Trigonal In4AlGa3As4Sb4 from first principles

This crystal was derived from InGaAsSb (R3m; itself made from InAs by substitution) by replacing 25% of the Ga by Al in an ordered pattern.

Method
We optimised the atoms and lattice with plane-wave PBE in VASP, keeping the symmetry. For comparison we relaxed it with the machine-learned potential PET-MAD-S 1.6.

Computing times, on virtual CPUs of a shared server
Method | k-points | One run
PBE (VASP) | 4×4×4 | 3.5 min on 4 CPUs
PET-MAD-S 1.6 | n/a | under 1 s on 1 CPU
One run is the wall time to compute the 16-atom cell from scratch, at fixed geometry with those k-points, plus any analysis of its bands, orbitals and charges, which differs between methods.

Structure
Trigonal, R3m (No. 160, hexagonal axes), with a = 8.775 Å, c = 21.472 Å
Al 3a (0, 0, 0.6193)
Ga 9b (0.3330, 0.1665, 0.2874)
As 3a (0, 0, 0.5040), 9b (0.3332, 0.1666, 0.1713)
In 9b (0.5003, 0.0006, 0.1294), 3a (0, 0, 0.1294)
Sb 9b (0.1669, 0.3338, 0.3291), 3a (0, 0, 0.9958)

Al has 1 As at 2.48 and 3 Sb at 2.69 Å; In has 3 As at 2.69 and 1 Sb at 2.87 Å; Ga has 1 As at 2.49 and 3 Sb at 2.69 Å.

Properties
Method | Formation energy (eV/atom) | Volume per atom (Å³) | Bulk modulus (GPa)
PBE | −0.211 | 29.83 | n/a
PET-MAD-S 1.6 | −0.321 | 28.71 | 52

It has no band gap in PBE.

Stability
At 0 K, PET-MAD-S 1.6 finds no imaginary vibration at the zone centre.